Monoclinic ScTi3Co2Ni6 from first principles

ScTi3Co2Ni6 was derived from ScZr3Co8 (R3m) by replacing Zr by Ti, then replacing 75% of the Co by Ni in an ordered pattern.

We optimised the atoms and lattice with plane-wave r2SCAN, keeping the symmetry. We then ran the hybrid HSE06 on the result. For comparison we relaxed it with PBEsol.

Computing times, on virtual CPUs of a shared AMD EPYC server
Method | k-points | One run
r2SCAN | 8×8×8 | 3.3 min on 2 CPUs
PBEsol | 8×8×8 | 2.1 min on 2 CPUs
r2SCAN (second run) | 8×8×8 | 1.8 min on 2 CPUs
HSE06 | 8×8×8 | 2.3 min on 16 CPUs
One run is the wall time to compute the 12-atom cell from scratch, at fixed geometry with those k-points, plus any analysis of its bands, orbitals and charges, which differs between methods.

The properties listed below are for a state with no moment on Co or Ni. HSE06 tends to make a metal's bands too wide and its moments too large, so a GGA is often nearer to measurement. The density of states is a broadened average over interpolated bands, and can be 20% or more from the value at the Fermi level itself. A review of the runs doubts the volume per atom, density of states and formation energy from r2SCAN, r2SCAN (second run) and HSE06, as a missing or small moment may come from starting with too little spin, or none.

{"space_group": "Cm (No. 8)", "abc_angstrom": [8.245, 4.699, 8.147], "angles": [90, 108.9, 90], "sites": [["Sc", "2a", 0.9996, 0, 0.9928], ["Ni", "2a", 0.6831, 0, 0.0585], ["Ni", "2a", 0.181, 0, 0.5595], ["Ni", "4b", 0.1997, 0.2489, 0.8127], ["Co", "2a", 0.4435, 0, 0.7879], ["Ni", "4b", 0.1779, 0.2501, 0.3098], ["Co", "2a", 0.9297, 0, 0.3176], ["Ti", "2a", 0.8693, 0, 0.6088], ["Ti", "2a", 0.499, 0, 0.5065], ["Ti", "2a", 0.3791, 0, 0.1416]]}

Formation energy (eV/atom): r2SCAN gives −0.317, PBEsol gives −0.395
Volume per atom (Å³): r2SCAN gives 12.44, PBEsol gives 12.28
Density of states within 0.4 eV of E_F (states/eV per atom): r2SCAN gives 1.04, HSE06 gives 0.62, PBEsol gives 1.13

It has no band gap in r2SCAN, and the states at the Fermi level are mainly Ni d and Ti d. It has none in HSE06 either.

At 0 K, the machine-learned potential SevenNet-l3i5 finds no imaginary vibration in a supercell of 48 atoms. Its r2SCAN energy of mixing from ScTi3Co8 and ScTi3Ni8 in the R3m structure is +4 meV/atom.